Relaxed structures: Mg2Si

One point defect at a time was put into Mg2Si: Si vacancy; Mg-on-Si antisite; O interstitial. The perfect cell has 24 atoms. Its lattice was held, and the atoms relaxed.

A neutral Si vacancy in Mg2Si (P4/nmm), 24-atom cell, relaxed in r2SCAN (VASP):
{"group": "I4mm", "cell": {"a": 8.315, "c": 13.753}, "sites": [["Mg", "2a", 0, 0, 0.1813], ["Mg", "2a", 0, 0, 0.6723], ["Mg", "4b", 0, 0.5, 0.1767], ["Mg", "8c", 0.2306, 0.2306, 0.8201], ["Mg", "8d", 0, 0.2479, 0.4997], ["Mg", "8d", 0, 0.2512, 0.0029], ["Si", "2a", 0, 0, 0.8741], ["Si", "4b", 0, 0.5, 0.372], ["Si", "8c", 0.2484, 0.2484, 0.1279]]}

A neutral Si vacancy in Mg2Si (P4/nmm), 24-atom cell, relaxed in PBEsol (VASP):
{"group": "I4mm", "cell": {"a": 8.278, "c": 13.814}, "sites": [["Mg", "2a", 0, 0, 0.1872], ["Mg", "2a", 0, 0, 0.6733], ["Mg", "4b", 0, 0.5, 0.1769], ["Mg", "8c", 0.2328, 0.2328, 0.8202], ["Mg", "8d", 0, 0.2468, 0.4978], ["Mg", "8d", 0, 0.2509, 0.003], ["Si", "2a", 0, 0, 0.8742], ["Si", "4b", 0, 0.5, 0.3715], ["Si", "8c", 0.2497, 0.2497, 0.1281]]}

A neutral Mg-on-Si antisite in Mg2Si (P4/nmm), 24-atom cell, relaxed in r2SCAN (VASP):
{"group": "I4mm", "cell": {"a": 8.315, "c": 13.753}, "sites": [["Mg", "2a", 0, 0, 0.1604], ["Mg", "2a", 0, 0, 0.3592], ["Mg", "2a", 0, 0, 0.6744], ["Mg", "4b", 0, 0.5, 0.1795], ["Mg", "8c", 0.2342, 0.2342, 0.8208], ["Mg", "8d", 0, 0.2521, 0.0002], ["Mg", "8d", 0, 0.2531, 0.5071], ["Si", "2a", 0, 0, 0.8734], ["Si", "4b", 0, 0.5, 0.3733], ["Si", "8c", 0.2464, 0.2464, 0.1286]]}

A neutral Mg-on-Si antisite in Mg2Si (P4/nmm), 24-atom cell, relaxed in PBEsol (VASP):
{"group": "I4mm", "cell": {"a": 8.278, "c": 13.814}, "sites": [["Mg", "2a", 0, 0, 0.1606], ["Mg", "2a", 0, 0, 0.3578], ["Mg", "2a", 0, 0, 0.6755], ["Mg", "4b", 0, 0.5, 0.1797], ["Mg", "8c", 0.234, 0.234, 0.8206], ["Mg", "8d", 0, 0.2522, 0.5065], ["Mg", "8d", 0, 0.2522, 0.0005], ["Si", "2a", 0, 0, 0.8738], ["Si", "4b", 0, 0.5, 0.373], ["Si", "8c", 0.2469, 0.2469, 0.1291]]}

A neutral O interstitial in Mg2Si (P4/nmm), 24-atom cell, relaxed in r2SCAN (VASP):
25
Lattice="0 8.3146 0 -8.3146 0 0 4.1573 4.1573 6.8763" pbc="T T T"
Mg -4.156 0.082 0.002
Mg -6.209 2.098 0.041
Mg -0.005 8.307 0.018
O -7.175 0.953 1.335
Si -4.244 6.329 1.742
Si -0.06 2.118 1.844
Si -4.071 2.251 1.767
Si -0.129 6.175 1.765
Mg -6.32 4.254 2.487
Mg -2.294 4.381 2.505
Mg -6.219 8.061 2.537
Mg -2.178 8.441 2.49
Mg -0.08 6.274 4.433
Mg -4.246 10.426 4.414
Mg -4.154 6.257 4.463
Mg -0.077 10.514 4.466
Si -2.078 4.177 5.131
Si -2.149 8.289 5.149
Si 2.007 8.415 5.122
Si 2.093 4.236 5.15
Mg -2.145 10.388 6.834
Mg 2.072 6.308 6.86
Mg 4.1 8.324 6.875
Mg -0.048 8.376 6.851
Mg 2.032 10.465 6.867

A neutral O interstitial in Mg2Si (P4/nmm), 24-atom cell, relaxed in PBEsol (VASP):
25
Lattice="0 8.2782 0 -8.2782 0 0 4.1391 4.1391 6.907" pbc="T T T"
Mg -4.145 0.075 0.001
Mg -6.192 2.097 0.028
Mg -0.02 8.272 0.016
O -7.162 0.961 1.337
Si -4.074 2.22 1.784
Si -0.128 6.156 1.783
Si -4.214 6.286 1.76
Si -0.081 2.138 1.857
Mg -6.287 4.222 2.497
Mg -2.254 4.33 2.514
Mg -6.138 8.084 2.545
Mg -2.153 8.376 2.497
Mg -0.058 6.252 4.449
Mg -4.204 10.384 4.439
Mg -4.139 6.221 4.478
Mg -0.084 10.454 4.486
Si 1.991 8.371 5.137
Si -2.08 4.16 5.151
Si 2.072 4.215 5.164
Si -2.14 8.268 5.163
Mg 2.054 6.278 6.895
Mg -0.053 8.337 6.889
Mg 4.077 8.294 6.902
Mg -2.137 10.351 6.886
Mg 2.019 10.413 6.896
